Crystal record: TiNbSe4 (C2/m)

This crystal was derived from TiNbO4 (C2/m) by replacing O by Se.

How was it computed?
PBEsol: plane-wave DFT (Quantum ESPRESSO), gave the structure
HSE06: hybrid DFT (VASP), at the PBEsol geometry
SevenNet-0: machine-learned potential, relaxed for itself

Computing times, on virtual CPUs of a shared Intel Xeon server
Method | k-points | One run
PBEsol (Quantum ESPRESSO) | 7×7×4 | 8 min on 8 CPUs
HSE06 (VASP) | 6×6×4 | not given
SevenNet-0 | n/a | under 1 s on 1 CPU
One run is the wall time to compute the 12-atom cell from scratch, at fixed geometry with those k-points, plus any analysis of its bands, orbitals and charges, which differs between methods. HSE06 (VASP) takes its exact exchange from every second k-point along each axis.

HSE06 tends to make a metal's bands too wide and its moments too large, so a GGA is often nearer to measurement. The density of states is a broadened average over interpolated bands, and can be 20% or more from the value at the Fermi level itself. A review of the runs doubts the density of states, as the average over energy may be far from the value at the Fermi level itself, and can even change the other way.

What does the calculation predict?
Formation energy (eV/atom): PBEsol gives −0.769, SevenNet-0 gives −0.818
Volume per atom (Å³): PBEsol gives 23.44, SevenNet-0 gives 26.51
Density of states within 0.4 eV of E_F (states/eV per atom): PBEsol gives 0.48, HSE06 gives 0.29

It has no band gap in PBEsol, and the states at the Fermi level are mainly Se p, Nb d and Ti d. It has none in HSE06 either. r2SCAN in the program VASP has no result, as its relaxation didn't settle in 14 steps.

What has been measured?
A sample of this composition has been made, with a cell that fits P-3m1 (Hotje et al., 2005).

What is known of its stability?
At 0 K, SevenNet-0 finds it unstable against strain.

Where are the atoms?
{"space_group": "C2/m (No. 12)", "abc_angstrom": [15.091, 5.069, 7.784], "angles": [90, 109.14, 90], "sites": [["Se", "4i", 0.0522, 0, 0.3047], ["Se", "4i", 0.8154, 0, 0.0007], ["Se", "4i", 0.2854, 0, 0.6773], ["Se", "4i", 0.3946, 0, 0.3519], ["Ti", "4i", 0.2206, 0, 0.3289], ["Nb", "4i", 0.1077, 0, 0.6623]]}